Relaxed structures from a DFT study of Se on Si's site in Si (Fd-3m)

They can include metastable forms, forms that only their symmetry keeps from distorting, and reference structures, such as a clean host or a free molecule. Many lattices were held, and may come from another functional.

A supercell with the defect (1 Se and 63 Si atoms, charge +1, net moment 1 μB), relaxed in r2SCAN:
64
Lattice="0 0 10.8796 0 -10.8796 0 10.8796 0 0" pbc="T T T"
Se 0.68 -10.2 0.68
Si 6.12 -10.2 0.68
Si 3.417 -7.463 0.702
Si 8.823 -7.463 0.658
Si 0.68 -4.76 0.68
Si 6.12 -4.76 0.68
Si 3.417 -2.057 0.658
Si 8.823 -2.057 0.702
Si 4.77 -8.838 2.042
Si 2.042 -6.11 2.042
Si 7.477 -6.117 2.046
Si 4.763 -3.403 2.046
Si 10.198 -3.41 2.042
Si 7.469 -0.682 2.042
Si 10.101 -8.741 2.139
Si 2.139 -0.779 2.139
Si 3.417 -10.178 3.417
Si 8.823 -10.222 3.417
Si 0.702 -7.463 3.417
Si 6.121 -7.477 3.403
Si 3.403 -4.758 3.403
Si 8.837 -4.762 3.403
Si 0.658 -2.057 3.417
Si 6.118 -2.043 3.403
Si 2.042 -8.838 4.77
Si 7.477 -8.835 4.763
Si 4.761 -6.119 4.761
Si 10.194 -6.117 4.763
Si 2.045 -3.403 4.763
Si 7.479 -3.401 4.761
Si 4.763 -0.686 4.763
Si 10.198 -0.682 4.77
Si 0.68 -10.2 6.12
Si 6.12 -10.2 6.12
Si 3.403 -7.477 6.122
Si 8.837 -7.477 6.118
Si 0.68 -4.76 6.12
Si 6.12 -4.76 6.12
Si 3.403 -2.043 6.118
Si 8.837 -2.043 6.122
Si 4.763 -8.835 7.477
Si 10.198 -8.838 7.47
Si 2.045 -6.117 7.477
Si 7.479 -6.119 7.479
Si 4.761 -3.401 7.479
Si 10.194 -3.403 7.477
Si 2.042 -0.682 7.47
Si 7.477 -0.686 7.477
Si 3.417 -10.222 8.823
Si 8.823 -10.178 8.823
Si 0.658 -7.463 8.823
Si 6.118 -7.477 8.837
Si 3.403 -4.762 8.837
Si 8.837 -4.759 8.837
Si 0.702 -2.057 8.823
Si 6.121 -2.043 8.837
Si 2.139 -8.741 10.101
Si 10.101 -0.779 10.101
Si 7.469 -8.838 10.198
Si 4.763 -6.117 10.194
Si 10.198 -6.11 10.198
Si 2.042 -3.41 10.198
Si 7.477 -3.403 10.194
Si 4.77 -0.682 10.198

A supercell with the defect (1 Se and 215 Si atoms, charge +1, net moment 1 μB), relaxed in r2SCAN:
216
Lattice="0 0 16.3194 0 -16.3194 0 16.3194 0 0" pbc="T T T"
Se 0.68 -15.639 0.68
Si 6.128 -15.639 0.681
Si 11.549 -15.64 0.68
Si 3.421 -12.896 0.702
Si 8.839 -12.918 0.68
Si 14.265 -12.905 0.654
Si 0.68 -10.19 0.68
Si 6.126 -10.194 0.681
Si 11.558 -10.198 0.676
Si 3.402 -7.48 0.68
Si 8.841 -7.481 0.68
Si 14.278 -7.479 0.68
Si 0.679 -4.768 0.681
Si 6.124 -4.764 0.677
Si 11.554 -4.766 0.681
Si 3.416 -2.057 0.66
Si 14.256 -2.061 0.702
Si 8.84 -2.042 0.68
Si 4.773 -14.277 2.043
Si 10.195 -14.278 2.042
Si 7.482 -11.557 2.041
Si 12.915 -11.555 2.046
Si 2.042 -11.542 2.041
Si 4.762 -8.837 2.04
Si 10.199 -8.839 2.042
Si 15.638 -8.835 2.042
Si 2.041 -6.123 2.042
Si 7.481 -6.121 2.042
Si 12.917 -6.122 2.041
Si 4.766 -3.406 2.047
Si 10.197 -3.402 2.04
Si 15.637 -3.413 2.042
Si 7.483 -0.681 2.042
Si 12.902 -0.682 2.041
Si 15.552 -14.192 2.128
Si 2.142 -0.782 2.157
Si 14.265 -15.666 3.414
Si 3.421 -15.617 3.423
Si 8.839 -15.64 3.402
Si 0.706 -12.905 3.414
Si 6.126 -12.915 3.405
Si 11.557 -12.92 3.399
Si 3.406 -10.193 3.405
Si 8.841 -10.199 3.401
Si 14.28 -10.197 3.399
Si 0.68 -7.479 3.402
Si 6.122 -7.48 3.401
Si 11.559 -7.481 3.401
Si 3.4 -4.764 3.4
Si 8.84 -4.762 3.401
Si 14.275 -4.766 3.405
Si 0.658 -2.061 3.423
Si 6.124 -2.04 3.4
Si 11.553 -2.046 3.405
Si 2.042 -14.278 4.777
Si 7.482 -14.279 4.763
Si 12.915 -14.273 4.764
Si 4.762 -11.558 4.762
Si 10.199 -11.558 4.762
Si 15.633 -11.555 4.764
Si 2.04 -8.837 4.762
Si 7.481 -8.839 4.761
Si 12.918 -8.839 4.762
Si 4.761 -6.121 4.761
Si 10.199 -6.121 4.761
Si 15.639 -6.122 4.762
Si 2.045 -3.409 4.768
Si 7.481 -3.401 4.761
Si 12.918 -3.402 4.762
Si 4.769 -0.685 4.768
Si 10.196 -0.68 4.762
Si 15.638 -0.682 4.777
Si 0.68 -15.64 6.13
Si 6.126 -15.638 6.125
Si 11.558 -15.644 6.121
Si 3.406 -12.915 6.126
Si 8.841 -12.919 6.12
Si 14.28 -12.92 6.122
Si 0.684 -10.198 6.121
Si 6.122 -10.198 6.121
Si 11.56 -10.2 6.12
Si 3.401 -7.479 6.121
Si 8.84 -7.48 6.12
Si 14.279 -7.481 6.12
Si 0.679 -4.766 6.125
Si 6.12 -4.761 6.12
Si 11.558 -4.762 6.121
Si 3.4 -2.04 6.122
Si 8.839 -2.041 6.121
Si 14.275 -2.046 6.126
Si 4.762 -14.279 7.483
Si 10.199 -14.278 7.48
Si 15.638 -14.278 7.484
Si 2.04 -11.557 7.483
Si 7.481 -11.558 7.481
Si 12.918 -11.558 7.481
Si 4.761 -8.839 7.48
Si 10.199 -8.839 7.48
Si 15.638 -8.839 7.48
Si 2.04 -6.121 7.483
Si 7.48 -6.12 7.48
Si 12.918 -6.121 7.48
Si 4.761 -3.401 7.481
Si 10.199 -3.401 7.48
Si 15.639 -3.402 7.483
Si 2.042 -0.682 7.484
Si 7.482 -0.68 7.483
Si 12.917 -0.68 7.483
Si 3.402 -15.64 8.839
Si 8.841 -15.64 8.839
Si 14.278 -15.64 8.84
Si 0.68 -12.918 8.84
Si 6.122 -12.919 8.839
Si 11.559 -12.919 8.839
Si 3.401 -10.198 8.84
Si 8.84 -10.199 8.839
Si 14.279 -10.199 8.839
Si 0.68 -7.481 8.839
Si 6.121 -7.48 8.839
Si 11.559 -7.48 8.839
Si 3.401 -4.761 8.839
Si 8.84 -4.761 8.839
Si 14.279 -4.762 8.839
Si 0.68 -2.042 8.839
Si 6.121 -2.041 8.839
Si 11.558 -2.041 8.84
Si 2.041 -14.278 10.196
Si 7.481 -14.277 10.198
Si 12.917 -14.279 10.198
Si 4.761 -11.558 10.199
Si 10.199 -11.558 10.199
Si 15.639 -11.557 10.197
Si 2.04 -8.837 10.198
Si 7.48 -8.839 10.2
Si 12.918 -8.839 10.199
Si 4.761 -6.12 10.199
Si 10.199 -6.12 10.2
Si 15.637 -6.121 10.198
Si 2.04 -3.401 10.198
Si 7.48 -3.401 10.199
Si 12.918 -3.401 10.199
Si 4.761 -0.68 10.198
Si 10.197 -0.68 10.198
Si 15.638 -0.681 10.196
Si 0.679 -15.639 11.551
Si 6.124 -15.642 11.556
Si 11.554 -15.638 11.553
Si 3.4 -12.92 11.556
Si 8.84 -12.919 11.558
Si 14.275 -12.915 11.553
Si 0.679 -10.195 11.553
Si 6.12 -10.2 11.559
Si 11.558 -10.199 11.557
Si 3.401 -7.48 11.558
Si 8.84 -7.48 11.559
Si 14.279 -7.48 11.558
Si 0.683 -4.764 11.556
Si 6.122 -4.762 11.558
Si 11.56 -4.761 11.559
Si 3.404 -2.045 11.555
Si 8.84 -2.041 11.558
Si 14.28 -2.04 11.556
Si 4.766 -14.273 12.914
Si 10.197 -14.279 12.917
Si 15.637 -14.277 12.906
Si 2.045 -11.551 12.91
Si 7.481 -11.558 12.918
Si 12.918 -11.558 12.918
Si 4.761 -8.839 12.919
Si 10.199 -8.839 12.919
Si 15.639 -8.837 12.917
Si 2.04 -6.122 12.918
Si 7.48 -6.12 12.919
Si 12.918 -6.121 12.918
Si 4.761 -3.401 12.918
Si 10.199 -3.401 12.919
Si 15.632 -3.406 12.914
Si 2.04 -0.68 12.907
Si 7.481 -0.68 12.918
Si 12.911 -0.686 12.91
Si 3.416 -15.659 14.263
Si 8.84 -15.64 14.277
Si 14.256 -15.617 14.258
Si 0.658 -12.896 14.258
Si 6.124 -12.92 14.279
Si 11.553 -12.915 14.273
Si 3.4 -10.198 14.279
Si 8.839 -10.198 14.278
Si 14.275 -10.193 14.274
Si 0.68 -7.48 14.277
Si 6.121 -7.48 14.278
Si 11.558 -7.479 14.278
Si 3.404 -4.765 14.275
Si 8.84 -4.761 14.278
Si 14.28 -4.764 14.28
Si 0.7 -2.057 14.263
Si 6.125 -2.044 14.275
Si 11.558 -2.04 14.279
Si 2.142 -14.162 15.537
Si 15.522 -0.782 15.537
Si 7.483 -14.278 15.638
Si 12.902 -14.278 15.637
Si 4.769 -11.551 15.634
Si 10.196 -11.557 15.639
Si 15.638 -11.542 15.637
Si 2.042 -8.836 15.638
Si 7.482 -8.837 15.639
Si 12.917 -8.837 15.639
Si 4.761 -6.122 15.64
Si 10.197 -6.122 15.639
Si 15.638 -6.123 15.638
Si 2.04 -3.412 15.64
Si 7.481 -3.401 15.64
Si 12.911 -3.409 15.634
Si 4.772 -0.68 15.64
Si 10.196 -0.682 15.638

A supercell with the defect (1 Se and 63 Si atoms, charge +1, net moment 1 μB), relaxed in HSE06 with r2SCAN's correction to the forces for the k-mesh:
64
Lattice="0 0 10.8634 0 -10.8634 0 10.8634 0 0" pbc="T T T"
Se 0.682 -10.188 0.676
Si 6.112 -10.185 0.678
Si 3.412 -7.453 0.701
Si 8.812 -7.454 0.655
Si 0.68 -4.754 0.678
Si 6.112 -4.754 0.678
Si 3.412 -2.054 0.656
Si 8.811 -2.055 0.701
Si 4.763 -8.824 2.04
Si 2.038 -6.099 2.04
Si 7.466 -6.108 2.043
Si 4.754 -3.396 2.043
Si 10.182 -3.405 2.04
Si 7.457 -0.68 2.04
Si 10.09 -8.732 2.131
Si 2.13 -0.772 2.134
Si 3.412 -10.162 3.411
Si 8.812 -10.209 3.41
Si 0.703 -7.454 3.41
Si 6.114 -7.467 3.397
Si 3.399 -4.752 3.397
Si 8.825 -4.756 3.397
Si 0.657 -2.055 3.411
Si 6.11 -2.041 3.397
Si 2.038 -8.824 4.765
Si 7.466 -8.821 4.756
Si 4.753 -6.109 4.755
Si 10.179 -6.108 4.756
Si 2.041 -3.396 4.756
Si 7.467 -3.395 4.755
Si 4.754 -0.683 4.756
Si 10.182 -0.68 4.765
Si 0.68 -10.185 6.11
Si 6.112 -10.185 6.109
Si 3.399 -7.467 6.112
Si 8.825 -7.467 6.107
Si 0.68 -4.754 6.109
Si 6.112 -4.754 6.11
Si 3.398 -2.04 6.108
Si 8.825 -2.041 6.112
Si 4.754 -8.82 7.467
Si 10.182 -8.824 7.459
Si 2.041 -6.107 7.467
Si 7.467 -6.109 7.468
Si 4.752 -3.394 7.469
Si 10.178 -3.396 7.467
Si 2.037 -0.679 7.459
Si 7.465 -0.683 7.467
Si 3.412 -10.208 8.809
Si 8.81 -10.162 8.809
Si 0.657 -7.453 8.809
Si 6.11 -7.467 8.823
Si 3.398 -4.755 8.823
Si 8.825 -4.752 8.823
Si 0.702 -2.054 8.809
Si 6.113 -2.04 8.823
Si 2.13 -8.73 10.091
Si 10.088 -0.773 10.091
Si 7.457 -8.824 10.184
Si 4.754 -6.107 10.18
Si 10.182 -6.099 10.184
Si 2.037 -3.404 10.184
Si 7.465 -3.396 10.18
Si 4.762 -0.679 10.184

A supercell with the defect (1 Se and 63 Si atoms, charge +1, net moment 1 μB), relaxed in PBEsol with r2SCAN's correction to the forces for the k-mesh:
64
Lattice="0 0 10.8716 0 -10.8716 0 10.8716 0 0" pbc="T T T"
Se 0.677 -10.189 0.683
Si 6.116 -10.193 0.678
Si 3.413 -7.461 0.703
Si 8.814 -7.455 0.654
Si 0.681 -4.758 0.678
Si 6.115 -4.756 0.678
Si 3.417 -2.058 0.65
Si 8.82 -2.054 0.703
Si 4.767 -8.83 2.042
Si 2.039 -6.103 2.042
Si 7.469 -6.11 2.046
Si 4.756 -3.397 2.046
Si 10.189 -3.408 2.041
Si 7.462 -0.68 2.041
Si 10.083 -8.724 2.147
Si 2.133 -0.774 2.127
Si 3.413 -10.169 3.411
Si 8.814 -10.217 3.416
Si 0.705 -7.455 3.416
Si 6.118 -7.471 3.4
Si 3.401 -4.756 3.399
Si 8.83 -4.759 3.4
Si 0.656 -2.054 3.411
Si 6.115 -2.042 3.399
Si 2.039 -8.83 4.768
Si 7.469 -8.825 4.762
Si 4.755 -6.113 4.758
Si 10.184 -6.11 4.762
Si 2.043 -3.398 4.757
Si 7.472 -3.396 4.758
Si 4.757 -0.684 4.757
Si 10.189 -0.68 4.768
Si 0.681 -10.193 6.114
Si 6.115 -10.194 6.116
Si 3.401 -7.473 6.116
Si 8.83 -7.471 6.113
Si 0.681 -4.756 6.115
Si 6.117 -4.758 6.113
Si 3.403 -2.044 6.109
Si 8.832 -2.042 6.116
Si 4.756 -8.826 7.474
Si 10.189 -8.83 7.463
Si 2.043 -6.114 7.474
Si 7.472 -6.113 7.475
Si 4.757 -3.398 7.473
Si 10.185 -3.397 7.474
Si 2.041 -0.682 7.46
Si 7.473 -0.684 7.474
Si 3.417 -10.221 8.814
Si 8.82 -10.169 8.818
Si 0.656 -7.461 8.817
Si 6.115 -7.473 8.83
Si 3.403 -4.762 8.828
Si 8.832 -4.756 8.83
Si 0.709 -2.058 8.814
Si 6.121 -2.044 8.828
Si 2.133 -8.745 10.098
Si 10.104 -0.774 10.098
Si 7.462 -8.83 10.191
Si 4.757 -6.114 10.187
Si 10.189 -6.103 10.191
Si 2.041 -3.411 10.189
Si 7.473 -3.398 10.187
Si 4.77 -0.682 10.189
